Relaxed structures: Hf2Nb2Ti3C7

The amount of B in Hf2Nb2Ti3C7 was varied, by putting it in place of one C atom (next to 3 Hf and 3 Nb) in cells of 42 and 14 atoms. In each cell the atoms and the lattice relaxed.

Hf2Nb2Ti3C7 (R-3m), relaxed in PBEsol:
{"group": "R-3m", "cell": {"a": 3.139, "c": 53.617}, "sites": [["C", "3b", 0, 0, 0.5], ["C", "6c", 0, 0, 0.0682], ["C", "6c", 0, 0, 0.2145], ["C", "6c", 0, 0, 0.3561], ["Hf", "6c", 0, 0, 0.4263], ["Nb", "6c", 0, 0, 0.1429], ["Ti", "3a", 0, 0, 0], ["Ti", "6c", 0, 0, 0.2882]]}

Hf2Nb2Ti3C7 (R-3m), relaxed in HSE06:
{"group": "R-3m", "cell": {"a": 3.149, "c": 53.817}, "sites": [["C", "3b", 0, 0, 0.5], ["C", "6c", 0, 0, 0.0683], ["C", "6c", 0, 0, 0.2142], ["C", "6c", 0, 0, 0.3561], ["Hf", "6c", 0, 0, 0.4265], ["Nb", "6c", 0, 0, 0.1431], ["Ti", "3a", 0, 0, 0], ["Ti", "6c", 0, 0, 0.2881]]}

Hf2Nb2Ti3C7 (R-3m), relaxed in HSE12s:
{"group": "R-3m", "cell": {"a": 3.145, "c": 53.751}, "sites": [["C", "3b", 0, 0, 0.5], ["C", "6c", 0, 0, 0.0683], ["C", "6c", 0, 0, 0.2142], ["C", "6c", 0, 0, 0.3561], ["Hf", "6c", 0, 0, 0.4265], ["Nb", "6c", 0, 0, 0.1431], ["Ti", "3a", 0, 0, 0], ["Ti", "6c", 0, 0, 0.2881]]}

B substituting for C (next to 3 Hf and 3 Nb) in Hf2Nb2Ti3C7 (R-3m), 4.76% B, relaxed in r2SCAN:
42
Lattice="4.7507 -2.7428 0.0001 4.7505 2.7426 0.0001 -1.5832 0.9141 18.0411" pbc="T T T"
Ti 0.001 0 0.004
Ti 3.166 0 0.004
Ti 6.334 0.001 0.004
C 1.584 -0.914 1.239
C 4.751 -0.914 1.239
C 3.167 1.828 1.239
Ti 3.168 -1.829 2.445
Ti 1.583 0.914 2.445
Ti 4.75 0.915 2.445
C 0.001 0 3.705
C 3.167 0 3.707
C 6.334 0 3.707
Hf 1.584 -0.915 5.027
Hf 4.751 -0.914 5.027
Hf 3.167 1.828 5.027
C 3.17 -1.83 6.427
C 1.581 0.913 6.427
C 4.751 0.917 6.427
Nb 0.001 0 7.715
Nb 3.168 0 7.726
Nb 6.335 -0.001 7.726
C 1.582 -0.914 9.007
C 4.751 -0.916 9.007
C 3.169 1.829 9.007
Nb 3.154 -1.821 10.295
Nb 1.595 0.922 10.295
Nb 4.75 0.9 10.295
B 0 0 11.588
C 3.167 0 11.609
C 6.334 0 11.609
Hf 1.607 -0.928 13.023
Hf 4.751 -0.887 13.024
Hf 3.143 1.815 13.024
C 3.168 -1.829 14.35
C 1.583 0.914 14.351
C 4.751 0.914 14.351
Ti 0 0 15.599
Ti 3.167 0 15.607
Ti 6.334 0 15.607
C 1.583 -0.914 16.816
C 4.751 -0.916 16.816
C 3.169 1.829 16.816

B substituting for C (next to 3 Hf and 3 Nb) in Hf2Nb2Ti3C7 (R-3m), 4.76% B, relaxed in PBEsol:
42
Lattice="4.7159 -2.7227 -0.0004 4.7157 2.7224 -0.0002 -1.5732 0.9083 17.9007" pbc="T T T"
Ti 0.001 0 0.004
Ti 3.143 -0.001 0.004
Ti 6.288 0.001 0.004
C 1.572 -0.908 1.224
C 4.716 -0.908 1.223
C 3.144 1.815 1.224
Ti 3.144 -1.815 2.42
Ti 1.572 0.908 2.42
Ti 4.716 0.908 2.42
C 0 0 3.661
C 3.143 0 3.663
C 6.288 0 3.662
Hf 1.572 -0.908 4.983
Hf 4.716 -0.908 4.982
Hf 3.144 1.815 4.982
C 3.146 -1.816 6.374
C 1.569 0.906 6.375
C 4.715 0.91 6.374
Nb 0 0 7.656
Nb 3.144 0 7.66
Nb 6.288 -0.001 7.66
C 1.569 -0.906 8.938
C 4.715 -0.911 8.937
C 3.146 1.817 8.937
Nb 3.123 -1.803 10.215
Nb 1.59 0.92 10.215
Nb 4.714 0.885 10.215
B -0.001 0.001 11.502
C 3.143 0.001 11.521
C 6.287 0 11.521
Hf 1.597 -0.922 12.928
Hf 4.715 -0.877 12.928
Hf 3.117 1.801 12.928
C 3.144 -1.815 14.251
C 1.57 0.908 14.252
C 4.715 0.909 14.252
Ti -0.001 0.001 15.484
Ti 3.143 0.001 15.492
Ti 6.286 0 15.492
C 1.569 -0.906 16.689
C 4.715 -0.909 16.689
C 3.144 1.817 16.689

B substituting for C (next to 3 Hf and 3 Nb) in Hf2Nb2Ti3C7 (R-3m), 4.76% B, relaxed in HSE06:
42
Lattice="4.73 -2.7309 0.0002 4.7299 2.7307 0.0001 -1.5762 0.91 17.9732" pbc="T T T"
Ti 0.001 0 0.004
Ti 3.153 0 0.004
Ti 6.307 0 0.004
C 1.577 -0.91 1.232
C 4.73 -0.91 1.232
C 3.153 1.82 1.232
Ti 3.154 -1.821 2.434
Ti 1.576 0.91 2.434
Ti 4.73 0.911 2.434
C 0 0 3.681
C 3.153 0 3.682
C 6.307 0 3.682
Hf 1.577 -0.91 5.012
Hf 4.73 -0.91 5.012
Hf 3.153 1.82 5.011
C 3.156 -1.822 6.414
C 1.574 0.909 6.414
C 4.73 0.913 6.414
Nb 0 0 7.692
Nb 3.155 0 7.702
Nb 6.307 -0.001 7.702
C 1.576 -0.91 8.973
C 4.73 -0.912 8.973
C 3.155 1.821 8.973
Nb 3.141 -1.813 10.249
Nb 1.589 0.918 10.249
Nb 4.729 0.896 10.249
B 0 0 11.535
C 3.154 0 11.553
C 6.307 -0.001 11.553
Hf 1.6 -0.924 12.971
Hf 4.73 -0.884 12.971
Hf 3.13 1.807 12.971
C 3.154 -1.821 14.308
C 1.576 0.91 14.308
C 4.73 0.91 14.308
Ti 0.001 0 15.543
Ti 3.154 0 15.549
Ti 6.307 0 15.549
C 1.576 -0.91 16.756
C 4.73 -0.912 16.756
C 3.155 1.821 16.756

B substituting for C (next to 3 Hf and 3 Nb) in Hf2Nb2Ti3C7 (R-3m), 4.76% B, relaxed in HSE12s:
42
Lattice="4.7239 -2.7274 0.0001 4.7238 2.7271 0.0001 -1.5743 0.9089 17.9547" pbc="T T T"
Ti 0.001 0 0.004
Ti 3.149 0 0.004
Ti 6.298 0 0.004
C 1.575 -0.909 1.231
C 4.724 -0.909 1.231
C 3.149 1.818 1.231
Ti 3.15 -1.819 2.432
Ti 1.574 0.909 2.432
Ti 4.724 0.909 2.432
C 0 0 3.674
C 3.149 0 3.675
C 6.299 0 3.675
Hf 1.575 -0.909 5.008
Hf 4.724 -0.909 5.007
Hf 3.149 1.818 5.007
C 3.152 -1.82 6.409
C 1.572 0.908 6.409
C 4.724 0.912 6.409
Nb 0 0 7.684
Nb 3.15 0 7.694
Nb 6.299 -0.001 7.694
C 1.574 -0.909 8.963
C 4.724 -0.911 8.963
C 3.151 1.819 8.963
Nb 3.137 -1.811 10.238
Nb 1.587 0.917 10.238
Nb 4.723 0.894 10.238
B 0 0 11.521
C 3.15 0 11.538
C 6.299 -0.001 11.538
Hf 1.598 -0.923 12.957
Hf 4.724 -0.883 12.957
Hf 3.126 1.805 12.957
C 3.15 -1.819 14.296
C 1.574 0.909 14.297
C 4.724 0.909 14.297
Ti 0 0 15.527
Ti 3.149 0 15.534
Ti 6.299 0 15.534
C 1.574 -0.909 16.739
C 4.724 -0.911 16.74
C 3.151 1.819 16.74

B substituting for C (next to 3 Hf and 3 Nb) in Hf2Nb2Ti3C7 (R-3m), 14.3% B, relaxed in r2SCAN:
14
Lattice="-3.1746 0 0 1.5873 -2.7493 0 1.5873 0.9164 18.1149" pbc="T T T"
Ti 0 0 0.015
C -1.587 -0.916 1.255
Ti 0 -1.833 2.453
C 0 0 3.717
Hf -1.587 -0.916 5.03
C 0 -1.833 6.434
Nb 0 0 7.72
C -1.587 -0.916 9.005
Nb 0 -1.833 10.297
B 0 0 11.641
Hf 1.587 -0.916 13.123
C 0 -1.833 14.452
Ti 0 0 15.694
C 1.587 -0.916 16.912

B substituting for C (next to 3 Hf and 3 Nb) in Hf2Nb2Ti3C7 (R-3m), 14.3% B, relaxed in PBEsol:
14
Lattice="-3.1503 0 0 1.5751 -2.7282 0 1.5751 0.9094 17.9831" pbc="T T T"
Ti 0 0 0.02
C -1.575 -0.909 1.24
Ti 0 -1.819 2.433
C 0 0 3.674
Hf -1.575 -0.909 4.99
C 0 -1.819 6.384
Nb 0 0 7.658
C -1.575 -0.909 8.943
Nb 0 -1.819 10.21
B 0 0 11.562
Hf 1.575 -0.909 13.038
C 0 -1.819 14.356
Ti 0 0 15.592
C 1.575 -0.909 16.792

B substituting for C (next to 3 Hf and 3 Nb) in Hf2Nb2Ti3C7 (R-3m), 14.3% B, relaxed in HSE06:
14
Lattice="-3.162 0 0 1.581 -2.7384 0 1.581 0.9128 18.0393" pbc="T T T"
Ti 0 0 0.013
C -1.581 -0.913 1.249
Ti 0 -1.826 2.44
C 0 0 3.692
Hf -1.581 -0.913 5.012
C 0 -1.826 6.418
Nb 0 0 7.695
C -1.581 -0.913 8.967
Nb 0 -1.826 10.245
B 0 0 11.581
Hf 1.581 -0.913 13.065
C 0 -1.826 14.403
Ti 0 0 15.629
C 1.581 -0.913 16.845

B substituting for C (next to 3 Hf and 3 Nb) in Hf2Nb2Ti3C7 (R-3m), 14.3% B, relaxed in HSE12s:
14
Lattice="-3.1576 0 0 1.5788 -2.7346 0 1.5788 0.9115 18.032" pbc="T T T"
Ti 0 0 0.015
C -1.579 -0.912 1.248
Ti 0 -1.823 2.44
C 0 0 3.686
Hf -1.579 -0.912 5.01
C 0 -1.823 6.416
Nb 0 0 7.689
C -1.579 -0.912 8.961
Nb 0 -1.823 10.24
B 0 0 11.572
Hf 1.579 -0.912 13.063
C 0 -1.823 14.402
Ti 0 0 15.626
C 1.579 -0.912 16.84
